Computed properties of ZrNbSi2 (Pm)

This crystal was built from ZrTiSi2 (Pm; itself made from TiSi by substitution) by replacing Ti by Nb.

We optimised the atoms and lattice with plane-wave PBEsol in VASP, keeping the symmetry. For comparison we relaxed it with the machine-learned potential MACE-MPA-0.

Computing times, on virtual CPUs of a shared server
Method | k-points | One run
PBEsol (VASP) | 6×9×3 | not given
rSCAN (GPAW) | 6×9×3 | 11 min on 8 CPUs
MACE-MPA-0 | n/a | under 1 s on 1 CPU
One run is the wall time to compute the 16-atom cell from scratch, at fixed geometry with those k-points, plus any analysis of its bands, orbitals and charges, which differs between methods.

The density of states is a broadened average over interpolated bands, and can be 20% or more from the value at the Fermi level itself.

The crystal is monoclinic (Pm). Its primitive cell in extended XYZ format, in Å:
16
Lattice="5.1533 0 -0.0314 0 3.7396 0 -0.0825 0 13.4212" pbc="T T T"
Si 4.396 1.87 3.534
Si 0.702 0 3
Si 1.843 0 6.471
Si 3.282 1.87 0.204
Si 4.346 1.87 10.392
Si 0.656 0 9.864
Si 1.791 0 13.032
Si 3.26 1.87 7.07
Nb 3.204 0 2.056
Nb 1.845 1.87 11.244
Nb 3.177 0 8.952
Nb 4.422 0 12.204
Zr 1.899 1.87 4.519
Zr 4.476 0 5.504
Zr 0.647 1.87 1.091
Zr 0.621 1.87 7.979

Method | Formation energy (eV/atom) | Volume per atom (Å³) | Bulk modulus (GPa) | Density of states within 0.4 eV of E_F (states/eV per atom)
PBEsol | −0.819 | 16.16 | n/a | 0.47
MACE-MPA-0 | −0.751 | 16.46 | 170 | n/a

It has no band gap in PBEsol, and the states at the Fermi level are mainly Nb d and Zr d.

At 0 K, MACE-MPA-0 finds no imaginary vibration in a supercell of 64 atoms.